Relaxed structures: Cu2ZnSnSe4

In Cu2ZnSnSe4, one Sn atom in 4 was replaced by Si or Sb. All runs used one cell of 32 atoms, in which the atoms and the lattice relaxed.

Cu2ZnSnSe4 (I-42m), relaxed in optPBE-vdW (VASP):
{"group": "I-42m", "cell": {"a": 5.805, "c": 11.587}, "sites": [["Cu", "4d", 0, 0.5, 0.25], ["Se", "8i", 0.2408, 0.2408, 0.1349], ["Sn", "2b", 0, 0, 0.5], ["Zn", "2a", 0, 0, 0]]}

Si substituting for Sn in Cu2ZnSnSe4 (I-42m), 1 in 4, relaxed in r2SCAN (VASP):
{"group": "I-4m2", "cell": {"a": 7.99, "c": 22.669}, "sites": [["Cu", "16j", 0.244, 0.2449, 0.6229], ["Se", "8i", 0, 0.2372, 0.56], ["Se", "8i", 0, 0.2373, 0.3157], ["Se", "8i", 0, 0.2466, 0.8204], ["Se", "8i", 0, 0.2585, 0.0677], ["Si", "2b", 0, 0, 0.5], ["Sn", "2a", 0, 0, 0], ["Sn", "2c", 0, 0.5, 0.25], ["Sn", "2d", 0, 0.5, 0.75], ["Zn", "4e", 0, 0, 0.2457], ["Zn", "4f", 0, 0.5, 0.0012]]}

Si substituting for Sn in Cu2ZnSnSe4 (I-42m), 1 in 4, relaxed in PBEsol (VASP):
{"group": "I-4m2", "cell": {"a": 7.962, "c": 22.457}, "sites": [["Cu", "16j", 0.2442, 0.245, 0.6231], ["Se", "8i", 0, 0.2355, 0.3165], ["Se", "8i", 0, 0.2389, 0.561], ["Se", "8i", 0, 0.2454, 0.8214], ["Se", "8i", 0, 0.2601, 0.0686], ["Si", "2b", 0, 0, 0.5], ["Sn", "2a", 0, 0, 0], ["Sn", "2c", 0, 0.5, 0.25], ["Sn", "2d", 0, 0.5, 0.75], ["Zn", "4e", 0, 0, 0.2454], ["Zn", "4f", 0, 0.5, 0.001]]}

Si substituting for Sn in Cu2ZnSnSe4 (I-42m), 1 in 4, relaxed in optPBE-vdW (VASP):
{"group": "I-4m2", "cell": {"a": 8.144, "c": 23.029}, "sites": [["Cu", "16j", 0.2443, 0.2447, 0.6231], ["Se", "8i", 0, 0.2366, 0.3159], ["Se", "8i", 0, 0.2371, 0.5602], ["Se", "8i", 0, 0.2465, 0.8208], ["Se", "8i", 0, 0.2588, 0.0682], ["Si", "2b", 0, 0, 0.5], ["Sn", "2a", 0, 0, 0], ["Sn", "2c", 0, 0.5, 0.25], ["Sn", "2d", 0, 0.5, 0.75], ["Zn", "4e", 0, 0, 0.2453], ["Zn", "4f", 0, 0.5, 0.0015]]}

Sb substituting for Sn in Cu2ZnSnSe4 (I-42m), 1 in 4, relaxed in r2SCAN (VASP):
{"group": "I-4m2", "cell": {"a": 8.074, "c": 22.846}, "sites": [["Cu", "16j", 0.2486, 0.2502, 0.8748], ["Sb", "2b", 0, 0, 0.5], ["Se", "8i", 0, 0.2395, 0.816], ["Se", "8i", 0, 0.2425, 0.3176], ["Se", "8i", 0, 0.2582, 0.0672], ["Se", "8i", 0, 0.2683, 0.5692], ["Sn", "2a", 0, 0, 0], ["Sn", "2c", 0, 0.5, 0.25], ["Sn", "2d", 0, 0.5, 0.75], ["Zn", "4e", 0, 0, 0.2514], ["Zn", "4f", 0, 0.5, 0.0005]]}

Sb substituting for Sn in Cu2ZnSnSe4 (I-42m), 1 in 4, relaxed in PBEsol (VASP):
{"group": "I-4m2", "cell": {"a": 8.038, "c": 22.644}, "sites": [["Cu", "16j", 0.2486, 0.25, 0.8747], ["Sb", "2b", 0, 0, 0.5], ["Se", "8i", 0, 0.2379, 0.8169], ["Se", "8i", 0, 0.2409, 0.3186], ["Se", "8i", 0, 0.2599, 0.0683], ["Se", "8i", 0, 0.27, 0.5698], ["Sn", "2a", 0, 0, 0], ["Sn", "2c", 0, 0.5, 0.25], ["Sn", "2d", 0, 0.5, 0.75], ["Zn", "4e", 0, 0, 0.2514], ["Zn", "4f", 0, 0.5, 0.0008]]}

Sb substituting for Sn in Cu2ZnSnSe4 (I-42m), 1 in 4, relaxed in optPBE-vdW (VASP):
{"group": "I-4m2", "cell": {"a": 8.228, "c": 23.213}, "sites": [["Cu", "16j", 0.2488, 0.2499, 0.8748], ["Sb", "2b", 0, 0, 0.5], ["Se", "8i", 0, 0.2391, 0.8164], ["Se", "8i", 0, 0.2418, 0.3179], ["Se", "8i", 0, 0.2592, 0.0676], ["Se", "8i", 0, 0.2682, 0.5693], ["Sn", "2a", 0, 0, 0], ["Sn", "2c", 0, 0.5, 0.25], ["Sn", "2d", 0, 0.5, 0.75], ["Zn", "4e", 0, 0, 0.2513], ["Zn", "4f", 0, 0.5, 0.0005]]}
